Relaxed structures: CoSi2

In strained CoSi2, one Si atom in 16 was replaced by Al or Sn. All runs used one cell of 24 atoms, in which the atoms and the lattice normal to the strained plane relaxed.

Al substituting for Si in CoSi2 (I4/mmm), under -1.2% of biaxial strain in the (001) plane, 1 in 16, relaxed in PBE (VASP):
{"group": "I-4m2", "cell": {"a": 7.487, "c": 10.977}, "sites": [["Al", "2d", 0, 0.5, 0.75], ["Co", "8i", 0, 0.2431, 0.8766], ["Co", "8i", 0, 0.2511, 0.3761], ["Si", "2a", 0, 0, 0], ["Si", "2b", 0, 0, 0.5], ["Si", "2c", 0, 0.5, 0.25], ["Si", "4e", 0, 0, 0.2525], ["Si", "4f", 0, 0.5, 0.5023], ["Si", "8g", 0.2499, 0.2499, 0], ["Si", "8h", 0.2492, 0.2508, 0.25]]}

Sn substituting for Si in CoSi2 (I4/mmm), under -1.2% of biaxial strain in the (001) plane, 1 in 16, relaxed in PBE (VASP):
{"group": "I-4m2", "cell": {"a": 7.487, "c": 11.187}, "sites": [["Co", "8i", 0, 0.2379, 0.8792], ["Co", "8i", 0, 0.2502, 0.3766], ["Si", "2a", 0, 0, 0], ["Si", "2b", 0, 0, 0.5], ["Si", "2c", 0, 0.5, 0.25], ["Si", "4e", 0, 0, 0.2527], ["Si", "4f", 0, 0.5, 0.0034], ["Si", "8g", 0.2498, 0.2498, 0], ["Si", "8h", 0.2427, 0.2573, 0.25], ["Sn", "2d", 0, 0.5, 0.75]]}
